Relaxed structures from a DFT study of Mo on Be's site in BeO (P63mc)

They can include metastable forms and reference structures, such as a clean host or a free molecule. Learned potentials proposed many of the starting structures, and made any amorphous part.

A periodic cell (Be51MoO52, charge -1, net moment 1 μB), relaxed in DD-RSH-CAM:
104
Lattice="6.7271 6.991 0 -2.6908 9.3213 0 4.0363 2.3303 8.741" pbc="T T T"
Be 1.397 3.988 0.013
Be 5.303 6.128 0.017
Be -1.318 8.511 0.002
Be 3.932 8.504 0.016
Be 0.06 10.856 0.005
Be 2.737 10.872 0.004
Be 5.389 11.008 0.017
Be 1.33 13.156 0.004
Be 4.014 13.244 0.002
O 1.363 3.905 1.662
O 4.036 3.872 1.663
O 0.003 6.219 1.655
O 2.702 6.228 1.66
O 5.369 6.202 1.665
O -1.349 8.542 1.655
O 1.334 8.552 1.657
O 4.019 8.551 1.658
O 0.009 10.878 1.659
O 2.704 10.88 1.656
O 5.381 10.904 1.659
O 4.029 13.217 1.659
O 6.715 8.558 1.816
Be 2.689 3.105 2.192
Be 1.352 5.449 2.187
Be 4.034 5.434 2.197
Be -0.006 7.775 2.186
Be 2.686 7.777 2.192
Be 5.389 7.779 2.186
Be -1.366 10.111 2.181
Be 1.346 10.102 2.184
Be 4.047 10.103 2.184
Be 6.731 10.096 2.186
Be 2.692 12.432 2.194
Be 5.383 12.444 2.192
Be 4.032 14.77 2.184
O 2.689 3.108 3.842
O 4.034 5.436 3.842
O 1.349 5.451 3.83
O 0.002 7.769 3.837
O 2.687 7.78 3.835
O 8.08 7.76 3.848
O 1.351 10.099 3.825
O 4.044 10.101 3.834
O 2.692 12.431 3.839
O 5.387 12.44 3.836
O 4.04 14.765 3.83
O 5.367 7.768 3.854
O 6.725 10.123 3.853
Be 1.339 3.894 4.367
Be 4.032 3.886 4.4
Be 2.69 6.226 4.365
Be 5.387 6.223 4.367
Be 4.039 8.546 4.375
Be 1.343 8.552 4.37
Be 6.729 8.553 4.358
Be -0.002 10.868 4.363
Be 2.693 10.873 4.364
Be 5.383 10.885 4.374
Be 4.042 13.215 4.365
Be 6.734 13.21 4.375
Be 5.383 15.538 4.372
O 4.045 3.887 6.027
O 2.678 6.25 5.991
O 5.421 6.24 5.992
O 4.04 8.546 6.025
O 9.41 8.511 5.988
O 1.338 8.554 6.013
O 6.739 8.56 6.02
O 2.691 10.849 5.993
O 5.368 10.885 6.021
O 8.046 10.893 5.995
O 4.069 13.215 5.993
O 6.746 13.208 6.022
O 5.386 15.521 6.016
Be 4.052 5.558 6.563
Be 8.067 7.744 6.561
Be 2.68 7.795 6.559
Be 5.403 7.788 6.562
Be 9.32 10.035 6.566
Be 1.336 10.113 6.553
Be 4.032 10.094 6.562
Be 6.711 10.112 6.556
Be 2.756 12.395 6.551
Be 5.403 12.437 6.562
Be 8.107 12.424 6.558
Be 4.034 14.75 6.555
Be 6.732 14.757 6.557
O 4.076 5.969 8.115
O 8.968 9.808 8.117
O 3.036 12.236 8.121
O 6.726 5.416 8.204
O 8.023 7.655 8.212
O 2.638 7.866 8.209
O 5.448 7.859 8.21
O 4.045 10.051 8.208
O 6.635 10.127 8.207
O 5.47 12.44 8.212
O 8.14 12.417 8.214
O 6.737 14.748 8.212
O 8.046 17.102 8.202
Mo 3.941 3.937 8.322
Be 4.054 8.55 8.735
Be 6.746 8.574 8.738
Be 5.347 10.883 8.738

A periodic cell (Be51MoO52, charge -1, net moment 3 μB), relaxed in DD-RSH-CAM:
104
Lattice="6.7271 6.991 0 -2.6908 9.3213 0 4.0363 2.3303 8.741" pbc="T T T"
Be 1.356 3.95 0
Be 5.312 6.181 -0.001
Be 1.328 13.179 0
Be 4.007 13.245 -0.001
O 1.356 3.902 1.665
O 4.031 3.879 1.665
O 0.001 6.213 1.654
O 2.698 6.227 1.662
O 5.364 6.209 1.664
O -1.34 8.538 1.653
O 1.336 8.552 1.654
O 4.022 8.556 1.654
O 0.013 10.875 1.661
O 2.701 10.887 1.661
O 5.378 10.898 1.655
O 4.023 13.22 1.662
O 6.73 8.548 1.862
Be 2.688 3.107 2.191
Be 1.348 5.447 2.184
Be 4.031 5.436 2.197
Be -0.001 7.77 2.182
Be 2.689 7.779 2.184
Be 5.387 7.776 2.197
Be -1.349 10.101 2.212
Be 1.35 10.101 2.182
Be 4.047 10.104 2.179
Be 6.732 10.097 2.195
Be 2.685 12.437 2.195
Be 5.381 12.439 2.182
Be 4.031 14.774 2.178
O 1.344 5.451 3.828
O 0.001 7.77 3.833
O 2.687 7.779 3.832
O 1.35 10.098 3.826
O 4.043 10.1 3.831
O 5.383 12.438 3.829
O 4.039 14.769 3.826
O 2.691 3.111 3.857
O 4.032 5.434 3.858
O 5.363 7.767 3.862
O 8.087 7.759 3.862
O 6.723 10.125 3.861
O 2.686 12.435 3.855
Be 1.333 3.9 4.37
Be 4.031 3.887 4.414
Be 2.681 6.229 4.363
Be 5.388 6.225 4.368
Be 1.343 8.55 4.366
Be 4.035 8.545 4.376
Be 6.727 8.555 4.362
Be 0.002 10.866 4.368
Be 2.694 10.864 4.357
Be 5.38 10.886 4.374
Be 4.047 13.219 4.356
Be 6.728 13.214 4.365
Be 5.385 15.537 4.374
O 2.668 6.248 5.985
O 5.415 6.238 5.995
O 4.037 8.54 6.024
O 9.41 8.516 5.992
O 1.334 8.555 6.009
O 6.734 8.56 6.021
O 2.695 10.841 5.982
O 5.367 10.885 6.022
O 8.043 10.901 5.993
O 4.071 13.216 5.981
O 6.733 13.217 6.008
O 5.382 15.528 6.015
O 4.035 3.889 6.117
Be 2.807 12.361 6.528
Be 8.079 12.442 6.545
Be 4.048 5.581 6.558
Be 2.673 7.794 6.565
Be 5.401 7.787 6.57
Be 8.062 7.75 6.565
Be 9.307 10.029 6.557
Be 1.337 10.108 6.55
Be 4.04 10.081 6.566
Be 6.709 10.113 6.565
Be 5.406 12.438 6.562
Be 4.036 14.754 6.552
Be 6.725 14.765 6.554
O 4.02 5.948 8.091
O 8.983 9.87 8.092
O 3.112 12.184 8.079
O 6.733 5.422 8.195
O 8.03 7.682 8.21
O 5.441 7.835 8.211
O 2.623 7.866 8.208
O 4.06 10.021 8.207
O 6.638 10.124 8.207
O 5.482 12.445 8.209
O 8.084 12.453 8.192
O 6.724 14.767 8.207
O 8.05 17.105 8.195
Mo 4.056 3.891 8.452
Be 4.048 8.529 8.732
Be 6.737 8.571 8.735
Be 2.738 10.818 8.73
Be 5.356 10.878 8.733
Be 7.991 10.867 8.733
Be 4.115 13.184 8.734
Be 6.762 13.219 8.739
Be 9.398 13.306 8.737

A periodic cell (Be51MoO52, charge +1, net moment 3 μB), relaxed in DD-RSH-CAM:
104
Lattice="6.7271 6.991 0 -2.6908 9.3213 0 4.0363 2.3303 8.741" pbc="T T T"
Be 1.428 4.006 0.018
Be 5.301 6.079 0.02
Be 0.018 6.232 0.001
Be 2.694 6.225 0.005
Be -1.311 8.47 0.013
Be 1.327 8.54 0.004
Be 3.907 8.501 0.014
Be 0.09 10.863 0.014
Be 2.723 10.87 0.007
Be 5.369 11.022 0.013
Be 1.337 13.157 0.004
Be 4.021 13.225 0.005
O -1.349 8.542 1.649
O 4.032 8.538 1.645
O 5.394 10.889 1.645
O 1.359 3.893 1.662
O 4.036 3.866 1.667
O 0.004 6.216 1.652
O 2.702 6.218 1.661
O 5.369 6.198 1.663
O 1.34 8.545 1.652
O 0.004 10.871 1.657
O 2.707 10.873 1.652
O 4.032 13.207 1.658
O 6.71 8.552 1.771
Be 2.693 3.1 2.191
Be 4.029 5.425 2.195
Be 1.35 5.451 2.191
Be 5.353 7.747 2.233
Be 0.003 7.766 2.192
Be 2.681 7.767 2.194
Be -1.33 10.082 2.217
Be 1.355 10.091 2.187
Be 4.044 10.099 2.185
Be 6.733 10.132 2.231
Be 2.696 12.424 2.187
Be 5.387 12.444 2.194
Be 4.036 14.755 2.19
O 1.347 5.442 3.833
O 0.001 7.764 3.837
O 2.692 7.772 3.833
O 8.076 7.759 3.843
O 1.35 10.094 3.826
O 4.042 10.098 3.828
O 6.727 10.111 3.85
O 5.383 12.432 3.835
O 4.04 14.758 3.83
O 2.697 3.107 3.862
O 4.036 5.421 3.865
O 5.371 7.763 3.851
O 2.679 12.432 3.862
Be 4.03 3.88 4.309
Be 1.334 3.897 4.365
Be 2.68 6.227 4.357
Be 5.4 6.217 4.364
Be 1.343 8.543 4.364
Be 4.033 8.547 4.374
Be 6.73 8.546 4.371
Be 0.003 10.849 4.359
Be 2.691 10.859 4.358
Be 5.376 10.882 4.373
Be 4.048 13.212 4.361
Be 6.73 13.207 4.369
Be 5.386 15.526 4.371
O 2.682 6.248 5.997
O 5.416 6.239 5.995
O 4.039 8.545 6.022
O 9.404 8.504 5.99
O 1.339 8.551 6.015
O 6.738 8.553 6.02
O 2.69 10.856 6.001
O 5.368 10.88 6.019
O 8.046 10.88 6
O 4.057 13.204 6.004
O 6.745 13.201 6.025
O 5.384 15.512 6.018
O 4.013 3.897 6.272
Be 4.053 5.605 6.496
Be 2.677 7.804 6.547
Be 9.278 10 6.497
Be 1.337 10.091 6.545
Be 6.696 10.102 6.546
Be 2.788 12.37 6.511
Be 8.089 12.429 6.54
Be 4.048 14.751 6.547
Be 8.056 7.725 6.551
Be 5.402 7.799 6.552
Be 4.04 10.086 6.552
Be 5.411 12.427 6.552
Be 6.734 14.751 6.554
O 4.101 5.853 8.125
O 9.076 9.831 8.126
O 6.721 5.411 8.207
O 8.026 7.671 8.21
O 2.662 7.844 8.204
O 5.425 7.841 8.206
O 4.044 10.077 8.204
O 6.662 10.104 8.202
O 2.92 12.297 8.151
O 5.443 12.426 8.209
O 8.155 12.395 8.209
O 6.739 14.742 8.212
O 8.054 17.1 8.204
Mo 3.926 3.933 8.484

A periodic cell (Be51MoO52, charge +1, net moment 3 μB), relaxed in HSE06:
104
Lattice="6.7271 6.991 0 -2.6908 9.3213 0 4.0363 2.3303 8.741" pbc="T T T"
Be 1.432 4.002 0.021
Be 5.304 6.08 0.023
Be 0.017 6.228 0
Be 2.7 6.228 0.004
Be -1.317 8.471 0.013
Be 1.322 8.542 0.003
Be 3.906 8.507 0.015
Be 0.09 10.866 0.017
Be 2.727 10.87 0.008
Be 5.368 11.019 0.015
Be 1.34 13.154 0.008
Be 4.019 13.225 0.007
O 0.004 6.217 1.65
O -1.349 8.541 1.649
O 4.033 8.54 1.645
O 5.393 10.889 1.646
O 1.361 3.894 1.662
O 4.036 3.867 1.668
O 2.702 6.217 1.66
O 5.369 6.198 1.663
O 1.341 8.545 1.651
O 0.004 10.871 1.658
O 2.707 10.873 1.653
O 4.031 13.207 1.659
O 6.711 8.552 1.773
Be 2.694 3.1 2.196
Be 4.027 5.424 2.198
Be 1.349 5.452 2.192
Be 5.351 7.746 2.23
Be 0.003 7.765 2.192
Be 2.681 7.767 2.193
Be -1.329 10.081 2.215
Be 1.356 10.09 2.187
Be 4.046 10.099 2.187
Be 6.734 10.135 2.228
Be 2.696 12.424 2.192
Be 5.387 12.445 2.193
Be 4.036 14.756 2.191
O 1.346 5.443 3.833
O 0.002 7.765 3.836
O 2.692 7.772 3.832
O 5.372 7.764 3.849
O 8.075 7.758 3.842
O 1.35 10.092 3.825
O 4.042 10.097 3.829
O 6.726 10.11 3.849
O 5.384 12.431 3.834
O 4.041 14.758 3.83
O 2.696 3.106 3.865
O 4.035 5.423 3.867
O 2.68 12.431 3.865
Be 4.03 3.881 4.324
Be 1.332 3.898 4.364
Be 2.679 6.228 4.357
Be 5.401 6.218 4.362
Be 1.343 8.542 4.365
Be 4.033 8.546 4.375
Be 6.73 8.546 4.371
Be 0.002 10.848 4.357
Be 2.691 10.857 4.358
Be 5.375 10.882 4.374
Be 4.05 13.212 4.361
Be 6.73 13.208 4.37
Be 5.386 15.525 4.372
O 2.68 6.244 5.997
O 5.419 6.237 5.992
O 1.339 8.549 6.014
O 4.04 8.544 6.022
O 9.407 8.502 5.988
O 6.738 8.552 6.018
O 2.687 10.855 6
O 5.368 10.879 6.019
O 8.045 10.884 5.999
O 4.056 13.206 6.002
O 6.743 13.201 6.024
O 5.385 15.514 6.018
O 4.011 3.895 6.248
Be 4.054 5.598 6.492
Be 2.679 7.802 6.548
Be 9.281 10.003 6.49
Be 1.337 10.089 6.545
Be 6.697 10.101 6.548
Be 2.783 12.373 6.506
Be 8.087 12.43 6.54
Be 4.048 14.752 6.548
Be 8.057 7.728 6.554
Be 5.402 7.796 6.556
Be 4.038 10.087 6.553
Be 5.407 12.427 6.553
Be 6.733 14.752 6.553
O 4.1 5.852 8.123
O 9.075 9.835 8.122
O 2.921 12.298 8.149
O 6.722 5.411 8.207
O 8.027 7.668 8.211
O 2.66 7.846 8.203
O 5.427 7.841 8.207
O 4.042 10.076 8.203
O 6.659 10.105 8.201
O 5.445 12.428 8.209
O 8.157 12.395 8.209
O 6.74 14.741 8.211
O 8.053 17.101 8.205
Mo 3.931 3.941 8.491

A periodic cell (Be51MoO52, net moment 4 μB), relaxed in HSE06:
104
Lattice="6.7271 6.991 0 -2.6908 9.3213 0 4.0363 2.3303 8.741" pbc="T T T"
Be 5.307 6.15 0
Be 0.096 10.855 0
Be 2.73 10.89 0.001
Be 1.329 13.173 0.003
Be 4.007 13.243 0.001
O 0.001 6.214 1.65
O -1.343 8.544 1.649
O 1.352 3.895 1.659
O 4.031 3.878 1.665
O 2.699 6.225 1.659
O 5.365 6.214 1.66
O 1.336 8.552 1.65
O 4.027 8.554 1.65
O 0.009 10.876 1.659
O 2.703 10.888 1.658
O 5.383 10.894 1.652
O 4.023 13.22 1.658
O 6.725 8.551 1.837
Be 2.69 3.107 2.192
Be 4.029 5.433 2.195
Be 1.348 5.45 2.181
Be 0.001 7.767 2.182
Be 2.684 7.779 2.182
Be 5.356 7.765 2.224
Be -1.327 10.089 2.223
Be 1.355 10.101 2.182
Be 4.045 10.106 2.182
Be 6.726 10.13 2.224
Be 2.688 12.436 2.194
Be 5.379 12.443 2.183
Be 4.032 14.772 2.179
O 1.344 5.451 3.823
O 0 7.77 3.83
O 2.687 7.779 3.827
O 1.349 10.098 3.823
O 4.042 10.101 3.83
O 5.382 12.437 3.827
O 4.039 14.769 3.824
O 2.697 3.116 3.864
O 4.033 5.427 3.864
O 5.365 7.768 3.857
O 8.084 7.762 3.856
O 6.723 10.123 3.858
O 2.68 12.439 3.862
Be 1.334 3.906 4.365
Be 4.034 3.887 4.386
Be 2.678 6.232 4.354
Be 5.392 6.222 4.365
Be 1.341 8.549 4.362
Be 4.03 8.549 4.376
Be 6.728 8.554 4.369
Be 0.005 10.865 4.364
Be 2.692 10.863 4.354
Be 5.374 10.889 4.376
Be 4.048 13.22 4.353
Be 6.727 13.214 4.362
Be 5.386 15.534 4.372
O 2.667 6.248 5.983
O 5.414 6.237 5.992
O 4.038 8.539 6.021
O 9.41 8.52 5.99
O 1.334 8.555 6.008
O 6.736 8.562 6.018
O 2.692 10.842 5.984
O 5.364 10.887 6.021
O 8.042 10.903 5.992
O 4.069 13.219 5.983
O 6.734 13.219 6.008
O 5.383 15.53 6.014
O 4.037 3.89 6.209
Be 4.037 5.591 6.519
Be 9.291 10.034 6.522
Be 1.336 10.099 6.544
Be 2.817 12.358 6.515
Be 8.072 12.448 6.544
Be 4.044 14.758 6.547
Be 8.06 7.748 6.558
Be 2.672 7.799 6.558
Be 5.401 7.791 6.559
Be 4.04 10.079 6.56
Be 6.702 10.114 6.558
Be 5.41 12.439 6.558
Be 6.727 14.765 6.555
O 4.036 5.892 8.094
O 9.03 9.885 8.096
O 3.079 12.205 8.09
O 6.723 5.417 8.195
O 8.029 7.687 8.209
O 5.435 7.829 8.207
O 2.635 7.854 8.206
O 4.058 10.029 8.204
O 6.65 10.121 8.205
O 5.477 12.442 8.208
O 8.096 12.445 8.191
O 6.725 14.766 8.208
O 8.05 17.112 8.193
Mo 4.034 3.891 8.543
Be 5.421 6.299 8.739
Be 4.049 8.53 8.736
Be 6.738 8.572 8.739
Be 2.74 10.803 8.736
Be 5.356 10.879 8.737
Be 7.98 10.876 8.737
Be 9.389 13.311 8.738

A periodic cell (Be51MoO52, charge +4), relaxed in r2SCAN:
104
Lattice="6.7271 6.991 0 -2.6908 9.3213 0 4.0363 2.3303 8.741" pbc="T T T"
Be 0.016 6.2 0.007
Be 2.689 6.241 0.007
Be 1.32 8.533 0.008
Be 2.704 10.888 0.006
Be 1.352 13.185 0.011
Be 4.018 13.209 0.005
Be 1.494 4.019 0.06
Be 5.326 6.027 0.06
Be -1.306 8.343 0.063
Be 3.838 8.61 0.062
Be 0.194 10.916 0.061
Be 5.244 11.019 0.062
O 6.723 8.546 1.594
O 1.349 3.891 1.66
O 4.027 3.874 1.698
O 0.002 6.21 1.652
O 2.692 6.223 1.657
O 5.366 6.209 1.661
O -1.343 8.532 1.657
O 1.337 8.545 1.653
O 4.023 8.548 1.657
O 0.009 10.868 1.662
O 2.706 10.873 1.655
O 5.378 10.891 1.657
O 4.031 13.216 1.655
Be 2.672 3.09 2.201
Be 4.005 5.445 2.182
Be 1.348 5.478 2.202
Be 0.024 7.741 2.213
Be 2.653 7.77 2.209
Be 1.385 10.078 2.203
Be 4.034 10.105 2.224
Be 2.721 12.411 2.171
Be 5.379 12.468 2.209
Be 4.037 14.748 2.218
Be 5.226 7.691 2.265
Be -1.194 9.997 2.267
Be 6.718 10.28 2.267
O 1.339 5.443 3.831
O 0 7.767 3.844
O 2.689 7.771 3.838
O 5.379 7.767 3.83
O 8.076 7.761 3.83
O 1.346 10.089 3.832
O 4.039 10.094 3.842
O 6.724 10.105 3.83
O 5.385 12.43 3.838
O 4.043 14.761 3.836
O 2.689 3.104 3.866
O 4.036 5.438 3.863
O 2.694 12.425 3.865
Be 4.041 3.882 4.02
Be 2.653 6.239 4.349
Be 2.69 10.832 4.348
Be 4.073 13.221 4.348
Be 1.319 3.915 4.359
Be 5.42 6.222 4.359
Be 1.34 8.536 4.381
Be 6.728 8.548 4.37
Be 4.024 8.55 4.389
Be 0.011 10.838 4.36
Be 5.363 10.884 4.389
Be 6.722 13.213 4.381
Be 5.391 15.518 4.391
O 2.678 6.224 6.007
O 5.399 6.219 6.009
O 1.341 8.549 6.031
O 4.038 8.539 6.026
O 6.731 8.549 6.013
O 9.413 8.529 6.009
O 2.685 10.858 6.007
O 5.374 10.877 6.026
O 8.058 10.888 6.006
O 4.049 13.213 6.01
O 6.731 13.208 6.031
O 5.379 15.532 6.032
Be 2.613 3.066 6.29
O 4.034 3.884 6.326
Be 4.035 5.523 6.282
Be 2.761 12.386 6.27
Be 8.05 7.75 6.548
Be 2.684 7.794 6.547
Be 5.388 7.792 6.545
Be 1.341 10.081 6.538
Be 4.049 10.081 6.547
Be 6.701 10.095 6.544
Be 5.406 12.421 6.548
Be 8.06 12.444 6.537
Be 4.054 14.761 6.54
Be 6.728 14.759 6.554
O 6.713 5.414 8.23
O 4.043 5.636 8.216
O 8.047 7.729 8.221
O 2.67 7.805 8.211
O 5.403 7.79 8.207
O 9.237 9.998 8.212
O 4.042 10.067 8.207
O 6.695 10.103 8.205
O 2.867 12.33 8.22
O 5.426 12.425 8.214
O 8.103 12.422 8.22
O 6.724 14.76 8.226
O 8.06 17.117 8.222
Mo 4.034 3.881 8.519

A periodic cell (Be51MoO52, charge -4, atomic moments summing to 1.7 μB), relaxed in r2SCAN:
104
Lattice="6.7271 6.991 0 -2.6908 9.3213 0 4.0363 2.3303 8.741" pbc="T T T"
Be 1.298 3.526 0.079
Be 5.71 6.472 0.112
Be -1.625 8.833 0.114
Be -0.421 10.982 0.124
Mo 0.02 1.547 0.22
O 1.379 3.914 1.745
O 4.041 3.861 1.662
O 0.019 6.189 1.662
O 2.704 6.211 1.665
O 5.355 6.168 1.742
O 1.354 8.522 1.663
O 4.008 8.531 1.671
O 2.734 10.861 1.659
O 5.386 10.91 1.674
O 4.029 13.201 1.662
O -1.295 8.437 1.754
O 0.113 10.871 1.753
Be -1.38 10.107 1.908
Be 2.704 3.078 2.215
Be 1.363 5.443 2.167
Be 4.029 5.407 2.168
Be 0.024 7.738 2.187
Be 2.686 7.758 2.169
O 6.65 8.589 2.223
Be 1.38 10.069 2.175
Be 4.071 10.082 2.174
Be 2.694 12.413 2.167
Be 5.392 12.442 2.172
Be 4.052 14.759 2.211
Be 5.343 7.741 2.262
Be 6.735 10.143 2.267
O 4.022 5.408 3.846
O 1.349 5.457 3.83
O 2.688 7.764 3.833
O 1.375 10.06 3.829
O 4.061 10.08 3.831
O 2.695 12.411 3.825
O 5.387 12.436 3.825
O 4.039 14.753 3.842
O 2.693 3.098 3.866
O 0.024 7.744 3.858
O 5.309 7.721 3.934
O 6.723 10.18 3.933
O 8.104 7.733 3.954
Be 2.68 6.219 4.349
Be 6.747 8.529 4.328
Be 2.701 10.831 4.34
Be 4.059 13.215 4.342
Be 1.341 3.91 4.378
Be 4.03 3.867 4.375
Be 5.384 6.196 4.385
Be 1.349 8.526 4.378
Be 4.027 8.528 4.417
Be -0.004 10.825 4.36
Be 5.378 10.889 4.411
Be 6.731 13.204 4.381
Be 5.4 15.544 4.381
O 2.686 10.809 5.93
O 4.084 13.222 5.927
O 4.038 3.88 6.005
O 2.656 6.232 5.954
O 5.424 6.203 5.986
O 1.343 8.521 6.013
O 4.02 8.526 6.041
O 6.728 8.555 6.026
O 5.354 10.878 6.03
O 8.048 10.91 5.98
O 6.728 13.202 6.012
O 5.403 15.508 6.024
O 6.752 17.828 5.98
Be 2.764 12.379 6.418
Be 2.634 3.063 6.487
Be 4.038 5.498 6.483
Be 8.07 12.432 6.549
Be 2.687 7.765 6.585
Be 5.399 7.756 6.616
Be 8.077 7.759 6.599
Be 1.347 10.086 6.554
Be 4.019 10.093 6.629
Be 6.712 10.093 6.579
Be 5.37 12.422 6.621
Be 4.06 14.739 6.558
Be 6.725 14.747 6.572
O 3.044 12.225 7.867
O 3.995 5.823 7.966
O 9.068 9.921 7.973
O 6.786 5.416 8.16
O 7.993 7.677 8.186
O 2.646 7.811 8.218
O 5.404 7.815 8.21
O 4.099 10.026 8.204
O 6.692 10.094 8.214
O 5.517 12.372 8.191
O 8.087 12.445 8.178
O 6.737 14.741 8.213
O 8.061 17.029 8.158
Be 4.073 8.545 8.716
Be 6.737 8.51 8.701
Be 5.351 10.87 8.707
Be 8.065 10.857 8.704
Be 6.726 13.18 8.725
Be 9.428 13.216 8.715
Be 5.366 15.529 8.714
Be 8.063 15.557 8.733
